Relaxed structures from a DFT study of interstitial C in Y2O3 (Ia-3)

They can include metastable forms and reference structures, such as a clean host or a free molecule. Learned potentials proposed many of the starting structures, and made any amorphous part.

A periodic cell (CO96Y64, charge +1, atomic moments summing to 0.7 μB), relaxed in r2SCAN:
161
Lattice="-10.6087 -10.6087 0 -10.6087 0 -10.6087 0 -10.6087 -10.6087" pbc="T T T"
O -12.091 -11.987 -20.196
O -14.858 -14.417 -19.867
O -17.257 -16.953 -19.79
Y -13.603 -15.91 -18.564
Y -12.931 -10.617 -18.611
Y -10.571 -7.942 -18.257
Y -15.894 -13.25 -18.246
O -17.256 -14.844 -17.433
O -14.535 -11.645 -17.413
O -9.233 -9.553 -17.366
O -16.964 -19.699 -17.288
O -14.871 -17.399 -17.296
O -11.676 -12.123 -17.311
O -19.534 -17.234 -17.221
O -14.411 -14.529 -16.971
O -12.124 -9.264 -17.02
Y -21.047 -15.969 -15.983
Y -10.666 -10.67 -15.997
Y -7.96 -8.181 -15.983
Y -13.267 -18.219 -15.913
Y -15.903 -15.897 -15.921
Y -10.612 -15.903 -15.908
Y -18.534 -13.6 -15.925
Y -13.283 -12.924 -15.913
Y -15.921 -10.624 -15.911
Y -5.328 -10.601 -15.909
C -10.266 -7.623 -14.978
O -14.452 -19.839 -14.872
O -17.387 -17.264 -14.88
O -12.103 -14.526 -14.873
O -9.12 -11.907 -14.866
O -14.427 -9.254 -14.882
O -9.95 -8.947 -14.56
O -11.653 -17.401 -14.545
O -16.948 -14.417 -14.533
O -14.87 -12.107 -14.528
O -11.561 -7.236 -14.526
O -14.536 -16.955 -14.423
O -19.808 -14.876 -14.437
O -9.224 -14.831 -14.418
O -11.993 -11.648 -14.436
O -6.792 -9.511 -14.439
Y -15.925 -18.554 -13.614
Y -10.621 -13.251 -13.603
Y -18.225 -15.92 -13.258
Y -12.922 -15.909 -13.269
Y -13.6 -10.613 -13.253
Y -2.995 -10.612 -13.274
Y -8.277 -10.633 -13.219
Y -12.927 -5.29 -13.234
Y -10.607 -18.567 -12.936
Y -15.914 -13.264 -12.911
Y -5.297 -13.258 -12.927
Y -10.609 -7.96 -12.563
O -11.988 -20.176 -12.123
O -9.223 -16.957 -12.149
O -14.536 -14.871 -12.096
O -17.29 -11.653 -12.096
O -6.689 -11.64 -12.133
O -11.663 -14.403 -11.998
O -20.17 -12.12 -11.993
O -9.562 -12.098 -11.982
O -12.002 -9.61 -12.005
O -14.869 -9.117 -11.983
O -4.267 -9.118 -12.003
O -6.344 -6.799 -11.979
O -9.214 -6.311 -11.999
O -11.646 -3.819 -11.986
O -12.105 -17.289 -11.675
O -6.777 -14.53 -11.657
O -3.817 -11.987 -11.658
O -17.408 -14.537 -11.645
O -14.417 -11.988 -11.645
O -9.085 -9.25 -11.616
O -12.124 -6.667 -11.61
Y -7.95 -18.227 -10.649
Y -15.902 -15.906 -10.605
Y -10.608 -15.918 -10.643
Y -13.265 -13.611 -10.605
Y -18.557 -12.912 -10.605
Y -7.951 -12.919 -10.614
Y -15.921 -10.615 -10.605
Y -5.297 -10.599 -10.617
Y -13.299 -8.33 -10.556
Y -2.646 -8.294 -10.631
Y -7.914 -7.587 -10.558
Y -15.889 -5.314 -10.635
Y -10.595 -5.255 -10.55
Y -13.251 -2.982 -10.614
Y -10.62 -10.666 -10.546
O -9.142 -14.507 -9.628
O -17.411 -9.227 -9.567
O -6.787 -9.231 -9.561
O -14.415 -6.683 -9.561
O -3.8 -6.683 -9.565
O -12.109 -12.004 -9.534
O -9.104 -3.913 -9.538
O -9.564 -17.407 -9.314
O -6.343 -12.098 -9.251
O -1.036 -9.109 -9.253
O -14.863 -14.424 -9.218
O -16.954 -12.098 -9.219
O -11.646 -9.124 -9.206
O -9.567 -6.794 -9.206
O -11.979 -14.889 -9.12
O -9.223 -11.675 -9.093
O -14.544 -9.573 -9.091
O -3.927 -9.565 -9.138
O -6.673 -6.339 -9.096
O -11.987 -4.237 -9.101
O -9.232 -1.025 -9.111
Y -10.612 -13.285 -8.29
Y -5.298 -7.961 -8.308
Y -15.925 -7.945 -8.301
Y -10.599 -2.641 -8.301
Y -8.22 -15.852 -8.077
Y -18.223 -10.596 -7.954
Y -7.607 -10.61 -7.952
Y -2.973 -5.307 -7.957
Y -12.924 -10.62 -7.92
Y -8.292 -5.296 -7.925
Y -10.607 -7.959 -7.591
Y -5.299 -2.649 -7.604
O -14.536 -11.659 -6.766
O -9.224 -9.57 -6.793
O -1.343 -6.369 -6.761
O -11.987 -6.344 -6.796
O -6.677 -4.253 -6.776
O -9.527 -14.427 -6.699
O -11.655 -12.124 -6.668
O -6.337 -9.116 -6.682
O -4.263 -6.802 -6.699
O -9.559 -3.791 -6.67
O -6.789 -11.985 -6.362
O -12.102 -9.24 -6.324
O -9.111 -6.675 -6.328
O -3.8 -3.938 -6.349
O -6.803 -1.367 -6.347
Y -2.708 -7.69 -5.392
Y -13.247 -12.955 -5.294
Y -10.6 -10.624 -5.3
Y -7.949 -8.303 -5.301
Y -5.288 -5.3 -5.304
Y -7.952 -2.977 -5.298
O -9.105 -11.999 -4.269
O -6.765 -6.681 -4.271
O -1.443 -4.05 -4.275
O -9.564 -9.126 -3.935
O -6.334 -3.807 -3.931
O -4.264 -1.495 -3.931
O -11.985 -11.701 -3.806
O -6.68 -9.566 -3.808
O -3.838 -6.384 -3.84
Y -10.586 -13.291 -3.01
Y -5.291 -7.967 -3.006
Y -8.298 -10.619 -2.659
Y -7.603 -5.299 -2.666
O -3.898 -4.261 -1.536
O -6.328 -6.788 -1.411
O -9.111 -9.237 -1.064
Y -10.603 -10.604 -0.021

A periodic cell (CO96Y64, charge +2), relaxed in r2SCAN:
161
Lattice="-10.6087 -10.6087 0 -10.6087 0 -10.6087 0 -10.6087 -10.6087" pbc="T T T"
Y -10.617 -10.614 -21.211
O -12.102 -11.998 -20.176
O -17.285 -16.97 -19.755
O -14.864 -14.45 -19.84
Y -13.588 -15.927 -18.565
Y -12.912 -10.613 -18.571
Y -15.909 -13.294 -18.226
Y -10.606 -7.968 -18.223
O -17.283 -14.889 -17.408
O -14.529 -11.673 -17.415
O -9.23 -9.569 -17.408
O -16.955 -19.733 -17.291
O -14.828 -17.422 -17.293
O -11.644 -12.119 -17.296
O -19.73 -17.297 -16.957
O -14.4 -14.551 -16.964
O -12.11 -9.242 -16.957
Y -13.251 -18.235 -15.896
Y -15.902 -15.927 -15.907
Y -18.564 -13.626 -15.913
Y -13.262 -12.912 -15.927
Y -15.856 -10.663 -15.924
Y -10.591 -10.62 -15.92
Y -5.32 -10.622 -15.904
Y -7.955 -8.301 -15.912
Y -10.708 -15.791 -15.845
O -14.409 -19.85 -14.869
O -17.398 -17.297 -14.869
O -9.11 -12.008 -14.871
O -14.416 -9.246 -14.858
O -12.143 -14.518 -14.848
O -11.62 -17.384 -14.539
O -16.953 -14.435 -14.533
O -14.859 -12.118 -14.536
O -9.564 -9.121 -14.533
O -11.69 -6.812 -14.532
O -14.52 -16.973 -14.416
O -19.846 -14.889 -14.418
O -11.999 -11.633 -14.437
O -6.681 -9.569 -14.418
O -9.329 -14.799 -14.283
Y -15.913 -18.576 -13.603
Y -10.646 -13.201 -13.55
Y -18.222 -15.926 -13.256
Y -13.587 -10.631 -13.257
Y -8.293 -10.615 -13.269
Y -2.999 -10.613 -13.255
Y -12.93 -5.318 -13.258
Y -12.93 -15.922 -13.228
Y -10.614 -18.572 -12.912
Y -15.914 -13.274 -12.918
Y -5.293 -13.256 -12.905
Y -10.609 -7.969 -12.919
O -11.986 -20.18 -12.106
O -9.24 -16.96 -12.09
O -14.538 -14.872 -12.103
O -17.291 -11.654 -12.109
O -6.681 -11.661 -12.097
O -11.99 -9.575 -12.089
O -9.235 -6.361 -12.07
O -11.669 -14.421 -11.969
O -20.181 -12.115 -11.989
O -9.565 -12.086 -11.967
O -14.869 -9.104 -11.99
O -4.259 -9.128 -11.985
O -6.351 -6.813 -11.983
O -11.655 -3.84 -11.985
O -12.103 -17.306 -11.652
O -14.421 -11.983 -11.654
O -17.405 -14.542 -11.646
O -6.8 -14.524 -11.616
O -3.808 -11.997 -11.648
O -9.117 -9.232 -11.643
O -12.105 -6.692 -11.646
Y -7.963 -18.233 -10.613
Y -15.9 -15.921 -10.622
Y -10.62 -15.92 -10.596
Y -13.262 -13.597 -10.606
Y -18.559 -12.908 -10.622
Y -7.963 -12.908 -10.596
Y -15.919 -10.617 -10.603
Y -10.602 -10.615 -10.61
Y -5.294 -10.613 -10.615
Y -13.261 -8.305 -10.608
Y -2.651 -8.315 -10.608
Y -7.949 -7.624 -10.605
Y -15.897 -5.319 -10.61
Y -10.623 -5.318 -10.608
Y -13.259 -3.007 -10.607
O -9.116 -14.541 -9.571
O -12.101 -11.983 -9.561
O -17.404 -9.234 -9.572
O -6.79 -9.239 -9.563
O -14.415 -6.692 -9.57
O -3.809 -6.698 -9.565
O -9.112 -3.914 -9.6
O -9.56 -17.421 -9.234
O -14.857 -14.425 -9.243
O -16.956 -12.092 -9.246
O -6.339 -12.116 -9.229
O -11.654 -9.102 -9.225
O -1.043 -9.128 -9.232
O -11.984 -14.872 -9.113
O -9.23 -11.655 -9.107
O -14.532 -9.575 -9.126
O -3.926 -9.571 -9.11
O -9.525 -6.773 -9.118
O -6.671 -6.35 -9.128
O -11.981 -4.271 -9.114
O -9.23 -1.052 -9.12
Y -10.607 -13.274 -8.297
Y -15.912 -7.969 -8.296
Y -5.297 -7.963 -8.304
Y -10.618 -2.647 -8.309
Y -8.233 -5.192 -8.073
Y -8.297 -15.926 -7.961
Y -7.584 -10.654 -8.001
Y -12.936 -10.631 -7.959
Y -2.982 -5.316 -7.987
Y -18.228 -10.617 -7.946
Y -10.67 -8.016 -7.661
Y -5.273 -2.602 -7.657
O -6.593 -4.213 -6.906
O -14.526 -11.639 -6.783
O -9.25 -9.564 -6.83
O -11.89 -6.351 -6.783
O -1.39 -6.364 -6.801
O -9.566 -14.434 -6.684
O -11.662 -12.117 -6.681
O -6.317 -9.182 -6.689
O -4.288 -6.778 -6.675
O -9.57 -3.865 -6.702
O -12.105 -9.245 -6.359
O -3.768 -3.909 -6.368
O -6.795 -11.994 -6.339
O -6.804 -1.406 -6.343
O -8.75 -6.62 -6.077
Y -5.192 -5.185 -5.362
Y -13.257 -12.912 -5.29
Y -10.663 -10.662 -5.293
Y -7.954 -8.678 -5.308
Y -2.657 -7.629 -5.319
C -7.962 -5.876 -5.29
Y -0.008 -5.318 -5.309
Y -7.958 -3.078 -5.298
O -7.136 -6.624 -4.556
O -9.116 -11.992 -4.27
O -1.512 -3.942 -4.253
O -9.592 -9.177 -3.922
O -6.339 -3.866 -3.9
O -4.267 -1.512 -3.92
O -11.99 -11.671 -3.802
O -6.662 -9.564 -3.781
O -4.016 -6.356 -3.819
Y -10.61 -13.293 -2.992
Y -5.242 -8.017 -2.946
Y -8.326 -10.652 -2.609
Y -7.681 -5.188 -2.537
O -6.388 -6.772 -1.492
O -3.929 -4.271 -1.493
O -9.121 -9.239 -1.046

A periodic cell (CO48Y32, charge +4), relaxed in HSE06:
81
Lattice="0 0 -10.6087 0 10.6087 0 10.6087 0 0" pbc="T T T"
Y 7.917 2.29 -10.58
Y 2.73 3.014 -10.596
Y 5.301 5.313 -10.604
Y 0.023 5.358 -10.58
Y 2.695 8.262 -10.576
Y 0.039 10.551 -10.567
O 3.83 1.377 -9.585
O 6.798 3.918 -9.574
O 9.129 9.183 -9.616
O 1.507 6.676 -9.542
O 6.674 1.02 -9.152
O 1.058 3.803 -9.24
O 6.36 6.792 -9.23
O 4.285 9.12 -9.236
O 3.928 4.263 -9.127
O 9.245 6.335 -9.101
O 1.391 9.547 -9.089
O 9.51 1.42 -9.043
Y 5.3 2.648 -8.352
Y 0.021 7.931 -8.341
Y 8.2 10.424 -8.146
Y 2.362 5.327 -7.975
Y 7.608 5.313 -7.981
Y 3.033 10.596 -7.985
Y 0.096 2.708 -7.673
Y 5.304 7.95 -7.624
O 1.396 1.049 -6.76
O 9.195 4.153 -6.753
O 3.928 6.358 -6.785
O 9.527 9.164 -6.754
O 6.683 9.558 -6.785
O 4.31 1.488 -6.708
O 6.253 3.856 -6.722
O 1.042 6.856 -6.675
O 1.495 3.955 -6.354
O 6.814 6.685 -6.355
O 3.804 9.227 -6.354
O 9.607 1.678 -5.482
Y 2.814 2.375 -5.422
Y 7.679 3.074 -5.368
Y 0.042 5.426 -5.41
Y 0.19 10.261 -5.435
Y 5.295 5.375 -5.306
Y 2.72 7.596 -5.287
Y 7.938 8.285 -5.297
Y 5.287 10.565 -5.3
C 10.266 2.282 -4.572
O 6.774 1.378 -4.326
O 3.869 3.94 -4.274
O 9.116 6.582 -4.237
O 1.584 9.227 -4.189
O 0.729 1.754 -4.074
O 9.819 3.384 -4.063
O 4.277 6.804 -3.913
O 6.388 9.123 -3.918
O 9.323 9.529 -3.872
O 3.806 1.084 -3.832
O 6.768 4.249 -3.83
O 1.374 6.325 -3.841
Y 5.288 2.64 -2.978
Y 0.024 7.912 -2.947
Y 7.659 10.603 -2.663
Y 3.015 5.308 -2.649
Y 8.235 5.383 -2.56
Y 2.405 10.512 -2.545
Y 5.325 7.958 -2.306
Y 0.045 2.668 -1.951
O 6.686 6.353 -1.492
O 3.948 9.541 -1.487
O 9.262 1.037 -1.395
O 6.382 1.478 -1.411
O 4.284 3.816 -1.389
O 1.408 4.281 -1.431
O 9.553 6.791 -1.362
O 1.072 9.09 -1.338
O 1.529 1.356 -1.056
O 9.123 3.935 -1.067
O 6.824 9.232 -1.06
O 3.831 6.68 -1.049
Y 7.936 7.6 -0.003
Y 5.315 10.599 -0.025

A periodic cell (CO48Y32, charge +2), relaxed in HSE06:
81
Lattice="0 0 -10.6087 0 10.6087 0 10.6087 0 0" pbc="T T T"
Y 7.896 2.256 -10.557
Y 2.711 2.991 -10.602
Y 0.016 5.342 -10.589
Y 7.959 7.601 -10.59
Y 2.676 8.268 -10.585
Y 10.602 10.502 -10.55
Y 5.318 10.579 -10.59
O 3.818 1.359 -9.561
O 1.48 6.691 -9.587
O 6.804 3.902 -9.549
O 9.117 9.19 -9.53
O 1.036 3.784 -9.317
O 9.579 1.464 -9.229
O 3.956 4.244 -9.163
O 6.368 6.767 -9.23
O 4.268 9.104 -9.221
O 6.679 1.016 -9.1
O 9.246 6.322 -9.097
O 1.385 9.538 -9.078
Y 5.298 2.638 -8.322
Y 0.007 7.927 -8.298
Y 2.403 5.347 -8.036
Y 7.63 5.29 -7.955
Y 8.287 10.579 -7.952
Y 3.005 10.593 -7.947
Y 0.041 2.65 -7.648
Y 5.336 7.951 -7.616
O 3.967 6.364 -6.791
O 6.696 9.546 -6.758
O 1.389 1.053 -6.72
O 4.287 1.488 -6.689
O 6.329 3.795 -6.701
O 9.259 4.211 -6.721
O 1.106 6.819 -6.7
O 9.565 9.072 -6.672
O 1.658 3.966 -6.584
O 9.118 1.337 -6.359
O 6.822 6.66 -6.353
O 3.825 9.227 -6.355
Y 2.745 2.406 -5.428
Y 7.837 2.906 -5.408
Y 0.139 5.344 -5.428
Y 10.558 10.498 -5.392
Y 5.331 5.322 -5.3
Y 2.702 7.627 -5.301
Y 7.946 8.251 -5.284
Y 5.282 10.572 -5.29
C 0.222 3.038 -4.388
O 6.748 1.342 -4.265
O 3.857 3.94 -4.274
O 9.164 6.565 -4.263
O 1.503 9.306 -4.242
O 0.693 1.879 -3.983
O 9.666 3.35 -3.855
O 4.282 6.792 -3.92
O 6.351 9.091 -3.911
O 3.807 1.081 -3.828
O 6.785 4.208 -3.842
O 1.408 6.356 -3.844
O 9.239 9.526 -3.821
Y 5.302 2.637 -3.004
Y 0.016 7.928 -2.996
Y 3.01 5.296 -2.653
Y 8.265 5.339 -2.606
Y 2.388 10.509 -2.575
Y 7.605 10.576 -2.644
Y 5.321 7.929 -2.297
Y 10.569 2.583 -1.844
O 1.381 4.246 -1.48
O 6.706 6.33 -1.507
O 3.942 9.536 -1.488
O 9.2 0.954 -1.388
O 6.333 1.462 -1.381
O 4.279 3.807 -1.4
O 9.554 6.795 -1.383
O 1.071 9.065 -1.361
O 1.523 1.307 -1.041
O 9.075 3.924 -1.022
O 3.833 6.665 -1.034
O 6.797 9.203 -1.033
Y 5.332 5.282 -0.011

A periodic cell (CO48Y32, charge +1, net moment 1 μB), relaxed in HSE06:
81
Lattice="0 0 -10.6087 0 10.6087 0 10.6087 0 0" pbc="T T T"
Y 7.925 2.268 -10.569
Y 2.698 3.002 -10.589
Y 0.015 5.333 -10.575
Y 7.962 7.606 -10.598
Y 2.666 8.287 -10.599
Y 10.604 10.542 -10.558
Y 5.304 10.595 -10.602
O 3.82 1.368 -9.552
O 1.477 6.708 -9.587
O 6.811 3.908 -9.549
O 9.125 9.197 -9.546
O 1.04 3.796 -9.282
O 9.577 1.471 -9.218
O 3.966 4.254 -9.158
O 6.368 6.777 -9.234
O 4.265 9.11 -9.229
O 6.675 1.023 -9.111
O 9.239 6.338 -9.1
O 1.385 9.545 -9.084
Y 5.3 2.642 -8.304
Y 0.007 7.927 -8.282
Y 2.398 5.356 -8.037
Y 8.28 10.573 -7.96
Y 7.637 5.29 -7.946
Y 3.001 10.605 -7.94
Y 0.038 2.649 -7.611
Y 5.328 7.955 -7.617
O 3.967 6.368 -6.791
O 6.682 9.547 -6.762
O 1.382 1.037 -6.741
O 4.262 1.501 -6.674
O 6.348 3.799 -6.697
O 9.264 4.225 -6.747
O 1.09 6.789 -6.678
O 9.541 9.066 -6.679
O 1.689 3.976 -6.593
O 9.088 1.318 -6.386
O 6.815 6.663 -6.356
O 3.819 9.227 -6.355
Y 2.656 2.412 -5.366
Y 7.893 2.906 -5.384
Y 0.174 5.237 -5.361
Y 10.553 10.521 -5.374
Y 5.332 5.309 -5.304
Y 2.688 7.619 -5.302
Y 7.948 8.244 -5.287
Y 5.272 10.586 -5.291
C 0.331 2.965 -4.38
O 6.752 1.343 -4.265
O 3.868 3.936 -4.27
O 9.168 6.552 -4.26
O 1.494 9.285 -4.252
O 0.655 1.653 -3.958
O 9.656 3.349 -3.922
O 4.281 6.785 -3.921
O 6.348 9.098 -3.913
O 3.815 1.082 -3.818
O 6.774 4.211 -3.834
O 1.419 6.365 -3.825
O 9.224 9.503 -3.818
Y 5.305 2.638 -3.007
Y 0.012 7.919 -3.004
Y 3.002 5.283 -2.654
Y 8.281 5.317 -2.617
Y 2.34 10.548 -2.602
Y 7.617 10.589 -2.646
Y 5.311 7.939 -2.303
Y 0.002 2.633 -1.968
O 6.71 6.334 -1.515
O 3.92 9.556 -1.504
O 9.214 0.985 -1.403
O 6.343 1.469 -1.381
O 4.282 3.806 -1.394
O 1.402 4.28 -1.424
O 9.557 6.79 -1.381
O 1.056 9.087 -1.37
O 1.523 1.337 -1.031
O 9.095 3.928 -1.025
O 3.834 6.672 -1.036
O 6.792 9.212 -1.037
Y 5.338 5.286 -0.013

A periodic cell (CO48Y32, net moment 2 μB), relaxed in HSE06:
81
Lattice="0 0 -10.6087 0 10.6087 0 10.6087 0 0" pbc="T T T"
Y 0.015 0.066 -10.604
Y 7.975 2.352 -10.604
Y 2.676 3.04 -10.596
Y 10.597 5.313 -10.596
Y 7.978 7.654 -10.579
Y 5.29 5.411 -10.54
O 6.805 3.963 -9.557
O 1.406 6.7 -9.627
O 9.15 9.278 -9.552
O 3.831 1.392 -9.547
C 4.394 8.959 -9.324
O 9.584 1.547 -9.222
O 1.08 3.854 -9.217
O 1.431 9.594 -9.163
O 6.702 1.079 -9.128
O 3.948 4.291 -9.099
O 9.255 6.374 -9.098
O 6.465 6.807 -9.139
O 3.9 7.791 -9.032
Y 5.33 2.686 -8.296
Y 0.029 7.992 -8.314
Y 2.361 5.403 -7.975
Y 8.324 0.036 -7.95
Y 2.999 0.053 -7.926
Y 7.664 5.301 -7.943
Y 0.042 2.702 -7.606
Y 5.446 7.864 -7.402
O 1.411 1.081 -6.799
O 9.281 4.28 -6.778
O 4.281 1.515 -6.679
O 6.396 3.807 -6.663
O 3.974 6.284 -6.662
O 1.092 6.846 -6.692
O 9.611 9.158 -6.682
O 6.754 9.587 -6.741
O 1.542 3.978 -6.359
O 3.872 9.242 -6.356
O 9.153 1.413 -6.345
O 6.887 6.654 -6.255
Y 0.033 0.035 -5.311
Y 5.34 0.036 -5.291
Y 2.687 2.354 -5.307
Y 8.004 3.021 -5.282
Y 0.044 5.338 -5.306
Y 2.7 7.625 -5.287
Y 8.025 8.348 -5.272
Y 5.346 5.28 -5.243
O 6.825 1.407 -4.252
O 1.522 9.264 -4.275
O 3.849 3.93 -4.231
O 9.162 6.716 -4.247
O 1.069 1.543 -3.938
O 9.605 3.865 -3.917
O 4.312 6.813 -3.908
O 6.382 9.146 -3.918
O 3.95 1.08 -3.812
O 6.728 4.261 -3.768
O 1.416 6.383 -3.808
O 9.263 9.607 -3.821
Y 5.333 2.683 -2.977
Y 0.011 7.984 -3.02
Y 7.651 0.033 -2.652
Y 2.312 0.056 -2.674
Y 3.026 5.315 -2.65
Y 8.321 5.346 -2.632
Y 0.022 2.696 -2.305
Y 5.322 7.994 -2.297
O 9.252 1.092 -1.487
O 1.4 4.287 -1.483
O 3.908 9.599 -1.523
O 6.391 1.534 -1.39
O 6.696 6.397 -1.445
O 9.584 6.832 -1.373
O 0.977 9.2 -1.435
O 4.296 3.854 -1.346
O 9.122 3.952 -1.054
O 3.798 6.71 -1.109
O 6.828 9.281 -1.058
O 1.517 1.426 -1.046
Y 2.503 8.26 -0.163
Y 5.337 0.094 -0.071

A periodic cell (CO48Y32, charge -1, net moment 1 μB), relaxed in HSE06:
81
Lattice="0 0 -10.6087 0 10.6087 0 10.6087 0 0" pbc="T T T"
Y 2.621 8.252 -10.604
Y 10.54 10.558 -10.59
O 3.783 1.351 -9.593
O 6.775 3.902 -9.583
O 1.459 6.627 -9.574
O 9.058 9.177 -9.553
O 1.045 3.756 -9.281
O 4.238 9.105 -9.255
O 9.518 1.447 -9.23
O 3.902 4.216 -9.154
O 9.21 6.298 -9.16
O 6.346 6.786 -9.245
O 6.636 1.008 -9.147
O 1.341 9.511 -9.103
Y 5.274 2.622 -8.332
Y 10.572 7.903 -8.315
Y 2.292 5.246 -7.997
Y 7.592 5.279 -7.988
Y 2.982 10.581 -7.98
Y 8.255 10.574 -7.969
Y 10.607 2.608 -7.649
Y 5.287 7.95 -7.639
O 1.363 1.011 -6.809
O 9.232 4.234 -6.844
O 3.905 6.324 -6.845
O 6.67 9.529 -6.809
O 4.223 1.466 -6.708
O 6.335 3.784 -6.725
O 1.025 6.75 -6.712
O 9.537 9.081 -6.705
O 9.11 1.353 -6.394
O 1.482 3.878 -6.377
O 6.777 6.659 -6.385
O 3.797 9.192 -6.395
Y 2.632 2.271 -5.309
Y 7.966 2.987 -5.346
Y 0 5.261 -5.328
Y 5.282 5.28 -5.348
Y 2.631 7.594 -5.333
Y 7.93 8.269 -5.326
Y 5.29 10.6 -5.305
Y 10.58 10.57 -5.328
O 6.901 1.373 -4.287
O 3.811 3.918 -4.303
O 9.108 6.645 -4.296
O 1.401 9.145 -4.3
O 4.238 6.777 -3.962
O 6.354 9.073 -3.95
O 0.986 1.436 -3.931
O 9.562 3.787 -3.948
O 6.716 4.311 -3.896
O 1.363 6.3 -3.845
O 9.207 9.521 -3.831
C 3.991 0.93 -3.67
Y 5.392 2.696 -2.996
Y 10.574 7.893 -3.036
Y 3.003 5.274 -2.682
Y 8.294 5.282 -2.68
Y 7.592 10.582 -2.677
Y 2.147 10.506 -2.593
O 3.626 1.48 -2.47
Y 10.572 2.597 -2.308
Y 5.258 7.945 -2.333
O 9.192 0.987 -1.494
O 1.37 4.214 -1.542
O 6.663 6.331 -1.519
O 3.838 9.447 -1.467
O 6.393 1.484 -1.393
O 4.305 3.917 -1.391
O 9.534 6.744 -1.403
O 0.954 9.02 -1.351
O 9.091 3.885 -1.066
O 3.78 6.664 -1.058
O 6.743 9.206 -1.069
O 1.318 1.341 -0.955
Y 5.223 0.009 -0.101
Y 2.674 2.925 -0.13
Y 7.932 2.268 -0.006
Y 5.274 5.306 -0.011
Y 10.601 5.252 -0.03
Y 7.922 7.585 -0.031

A periodic cell (CO48Y32, charge -2), relaxed in HSE06:
81
Lattice="0 0 -10.6087 0 10.6087 0 10.6087 0 0" pbc="T T T"
Y 0.013 0.011 -10.564
Y 7.975 2.32 -10.551
Y 0.048 5.333 -10.56
Y 2.667 2.992 -10.549
Y 5.32 5.305 -10.54
Y 7.998 7.593 -10.54
O 3.822 1.4 -9.495
O 6.819 3.935 -9.497
O 1.523 6.708 -9.509
O 9.158 9.226 -9.491
O 9.588 1.496 -9.176
O 1.058 3.838 -9.175
O 6.369 6.796 -9.158
O 4.259 9.112 -9.179
O 6.717 1.072 -9.076
O 1.406 9.584 -9.091
O 3.941 4.265 -9.036
O 9.275 6.345 -9.038
Y 5.325 2.613 -8.251
Y 0.052 7.984 -8.245
Y 3.031 0.005 -7.92
Y 8.276 0.003 -7.921
Y 7.626 5.306 -7.895
Y 2.33 5.357 -7.887
Y 10.607 2.68 -7.572
Y 5.308 7.971 -7.557
O 1.373 1.078 -6.791
O 9.24 4.28 -6.723
O 3.942 6.371 -6.72
O 9.562 9.146 -6.663
O 6.665 9.564 -6.732
O 4.273 1.463 -6.637
O 6.382 3.789 -6.641
O 1.078 6.836 -6.599
O 9.082 1.409 -6.337
O 1.485 3.972 -6.322
O 6.815 6.675 -6.305
O 3.806 9.222 -6.305
Y 10.572 0.036 -5.29
Y 2.658 2.342 -5.305
Y 0.028 5.34 -5.251
Y 5.31 5.273 -5.263
Y 7.977 8.316 -5.285
Y 7.943 2.988 -5.238
Y 2.733 7.686 -5.094
Y 5.189 10.511 -5.079
O 1.327 9.239 -4.337
O 6.753 1.358 -4.204
O 3.808 3.935 -4.228
O 9.13 6.697 -4.209
O 3.845 1.198 -3.857
O 0.987 1.571 -3.935
O 9.567 3.837 -3.874
O 4.355 6.647 -3.874
O 6.481 9.072 -3.894
O 6.696 4.239 -3.755
O 9.225 9.609 -3.782
O 1.405 6.372 -3.726
Y 10.597 8 -2.973
O 3.73 9.161 -3.035
Y 5.28 2.609 -2.932
Y 2.221 0.063 -2.686
Y 3.046 5.305 -2.594
Y 8.324 5.298 -2.596
Y 7.607 10.607 -2.582
Y 5.415 7.928 -2.295
Y 0.003 2.679 -2.245
C 4.125 9.737 -1.717
O 9.254 1.06 -1.448
O 1.4 4.28 -1.434
O 6.754 6.27 -1.374
O 1.024 9.147 -1.361
O 6.448 1.58 -1.323
O 4.268 3.809 -1.313
O 9.598 6.797 -1.331
O 1.444 1.44 -0.975
O 9.155 3.946 -0.981
O 3.845 6.666 -0.979
O 6.968 9.211 -0.961
Y 5.292 10.586 -0.062
Y 2.708 8.35 -0.017

A periodic cell (CO48Y32, charge +3, net moment 1 μB), relaxed in HSE06:
81
Lattice="0 0 -10.6087 0 10.6087 0 10.6087 0 0" pbc="T T T"
Y 7.931 2.286 -10.571
Y 2.701 3.007 -10.599
Y 0.012 5.325 -10.58
Y 2.684 8.272 -10.586
Y 0.039 10.567 -10.561
O 3.825 1.375 -9.583
O 6.802 3.913 -9.568
O 1.489 6.684 -9.566
O 9.12 9.193 -9.6
O 1.052 3.799 -9.238
O 6.362 6.789 -9.236
O 4.283 9.117 -9.239
O 6.673 1.018 -9.141
O 3.938 4.261 -9.142
O 9.24 6.342 -9.109
O 1.391 9.543 -9.092
O 9.521 1.432 -9.032
Y 5.295 2.649 -8.336
Y 0.019 7.93 -8.326
Y 8.22 10.447 -8.119
Y 2.375 5.341 -7.999
Y 7.617 5.305 -7.971
Y 3.028 10.597 -7.975
Y 0.103 2.706 -7.605
Y 5.314 7.953 -7.622
O 1.413 1.032 -6.768
O 9.215 4.201 -6.769
O 3.942 6.368 -6.792
O 6.69 9.56 -6.78
O 4.294 1.49 -6.696
O 6.289 3.834 -6.709
O 1.044 6.847 -6.677
O 9.531 9.179 -6.732
O 1.607 4.005 -6.423
O 6.811 6.68 -6.353
O 3.814 9.226 -6.354
O 9.588 1.685 -5.535
Y 2.761 2.366 -5.397
Y 0.069 5.369 -5.392
Y 0.14 10.338 -5.378
Y 7.747 3.059 -5.328
Y 5.293 5.349 -5.311
Y 2.706 7.599 -5.295
Y 7.946 8.275 -5.291
Y 5.284 10.578 -5.297
C 10.429 2.452 -4.792
O 6.763 1.377 -4.31
O 3.856 3.934 -4.263
O 9.134 6.574 -4.25
O 1.569 9.235 -4.195
O 0.745 1.738 -4.068
O 9.797 3.433 -4.063
O 4.277 6.798 -3.92
O 6.381 9.119 -3.922
O 3.821 1.075 -3.824
O 6.756 4.249 -3.82
O 1.389 6.327 -3.835
O 9.294 9.498 -3.839
Y 5.286 2.636 -2.986
Y 0.023 7.906 -2.955
Y 7.654 10.601 -2.662
Y 3.014 5.302 -2.645
Y 8.255 5.364 -2.58
Y 2.385 10.53 -2.562
Y 5.323 7.954 -2.31
Y 0.015 2.642 -2.039
O 1.392 4.265 -1.451
O 6.696 6.346 -1.502
O 3.939 9.546 -1.495
O 9.248 1.021 -1.383
O 6.379 1.482 -1.401
O 4.276 3.81 -1.388
O 9.559 6.779 -1.369
O 1.063 9.097 -1.343
O 1.515 1.356 -1.066
O 9.113 3.92 -1.076
O 6.816 9.228 -1.059
O 3.835 6.679 -1.045
Y 5.311 5.301 -0.002
Y 7.945 7.595 -0.008
Y 5.313 10.601 -0.024
